Relaxed structures: CH4

In CH4 at 1 GPa, every C atom was replaced by Si or Ge. Each began in the structure of CH4, and the atoms and the lattice relaxed at 1 GPa within its symmetry.

CH4 (I-43m), at 1 GPa, relaxed in rVV10 (VASP) (doubtful: two programs disagree under rVV10):
{"group": "I-43m", "cell": {"a": 4.246}, "sites": [["C", "2a", 0, 0, 0], ["H", "8c", 0.1487, 0.1487, 0.1487]]}

CH4 (I-43m), at 1 GPa, relaxed in LDA (ABINIT):
{"group": "I-43m", "cell": {"a": 4.121}, "sites": [["C", "2a", 0, 0, 0], ["H", "8c", 0.154, 0.154, 0.154]]}

CH4 (I-43m), at 1 GPa, relaxed in optB88-vdW (SIESTA):
{"group": "I-43m", "cell": {"a": 4.133}, "sites": [["C", "2a", 0, 0, 0], ["H", "8c", 0.1559, 0.1559, 0.1559]]}

SiH4 (I-43m), at 1 GPa, relaxed in HSE06+D3 (VASP):
{"group": "I-43m", "cell": {"a": 4.885}, "sites": [["H", "8c", 0.1747, 0.1747, 0.1747], ["Si", "2a", 0, 0, 0]]}

SiH4 (I-43m), at 1 GPa, relaxed in rVV10 (VASP):
{"group": "I-43m", "cell": {"a": 4.798}, "sites": [["H", "8c", 0.1786, 0.1786, 0.1786], ["Si", "2a", 0, 0, 0]]}

SiH4 (I-43m), at 1 GPa, relaxed in r2SCAN+D3(BJ) (our DFT code):
{"group": "I-43m", "cell": {"a": 4.838}, "sites": [["H", "8c", 0.1763, 0.1763, 0.1763], ["Si", "2a", 0, 0, 0]]}

SiH4 (I-43m), at 1 GPa, relaxed in LDA (ABINIT):
{"group": "I-43m", "cell": {"a": 4.61}, "sites": [["H", "8c", 0.187, 0.187, 0.187], ["Si", "2a", 0, 0, 0]]}

SiH4 (I-43m), at 1 GPa, relaxed in optB88-vdW (SIESTA):
{"group": "I-43m", "cell": {"a": 4.812}, "sites": [["H", "8c", 0.1804, 0.1804, 0.1804], ["Si", "2a", 0, 0, 0]]}

GeH4 (I-43m), at 1 GPa, relaxed in HSE06+D3 (VASP):
{"group": "I-43m", "cell": {"a": 5.038}, "sites": [["Ge", "2a", 0, 0, 0], ["H", "8c", 0.1742, 0.1742, 0.1742]]}

GeH4 (I-43m), at 1 GPa, relaxed in rVV10 (VASP):
{"group": "I-43m", "cell": {"a": 4.918}, "sites": [["Ge", "2a", 0, 0, 0], ["H", "8c", 0.1804, 0.1804, 0.1804]]}

GeH4 (I-43m), at 1 GPa, relaxed in r2SCAN+D3(BJ) (our DFT code):
{"group": "I-43m", "cell": {"a": 4.967}, "sites": [["Ge", "2a", 0, 0, 0], ["H", "8c", 0.1763, 0.1763, 0.1763]]}

GeH4 (I-43m), at 1 GPa, relaxed in LDA (ABINIT):
{"group": "I-43m", "cell": {"a": 4.761}, "sites": [["Ge", "2a", 0, 0, 0], ["H", "8c", 0.1856, 0.1856, 0.1856]]}

GeH4 (I-43m), at 1 GPa, relaxed in optB88-vdW (SIESTA):
{"group": "I-43m", "cell": {"a": 4.982}, "sites": [["Ge", "2a", 0, 0, 0], ["H", "8c", 0.1791, 0.1791, 0.1791]]}
